Crystal record: In5GaAl2As8 (Pm)

This crystal was built from Ga3AlAs4 (Pm; itself made from GaAs by substitution) by replacing 83.3% of the Ga by In in an ordered pattern.

How was it computed?
We optimised the atoms and lattice with plane-wave PBEsol in VASP, keeping the symmetry. We then ran the hybrid HSE06@PBE (GPAW) on the result. For comparison we relaxed it with the machine-learned potential PET-OMat-S.

Computing times, on virtual CPUs of a shared server
Method | k-points | One run
PBEsol (VASP) | 4×6×2 | not given
HSE06@PBE (GPAW) | 2×3×1 | 1.6 min on 4 CPUs
PET-OMat-S | n/a | 2.1 s on 1 CPU
One run is the wall time to compute the 16-atom cell from scratch, at fixed geometry with those k-points, plus any analysis of its bands, orbitals and charges, which differs between methods.

What does the calculation predict?
Property | Method and value
Band gap (eV) | PBEsol gives 0.10, HSE06@PBE gives 0.85
Formation energy (eV/atom) | PBEsol gives −0.249, PET-OMat-S gives −0.290
Volume per atom (Å³) | PBEsol gives 26.06, PET-OMat-S gives 27.24
Bulk modulus (GPa) | PET-OMat-S gives 53

The PBEsol gap is so narrow that the bands may be crossed or inverted. The tight-binding model GFN1-xTB has no result, as it failed a test of convergence.

What is known of its stability?
At 0 K, PET-OMat-S finds no imaginary vibration in a supercell of 32 atoms.

Where are the atoms?
The crystal is monoclinic (Pm). Its primitive cell in POSCAR format:
In5GaAl2As8
1.0
7.2426 0 -0.0053
0 4.1826 0
-0.011 0 13.7625
Al In Ga As
2 5 1 8
Direct
0.6659 0 0.5029
0.3377 0 0.7505
0.8286 0.5 0.7498
0.8283 0.5 0.2484
0.1692 0.5 0.5048
0.1673 0.5 0.9948
0.3378 0 0.2503
0.6637 0 0.998
0.6535 0 0.8188
0.8192 0.5 0.5585
0.6682 0 0.3236
0.8195 0.5 0.0557
0.1793 0.5 0.8031
0.3503 0 0.5707
0.1652 0.5 0.314
0.3464 0 0.0598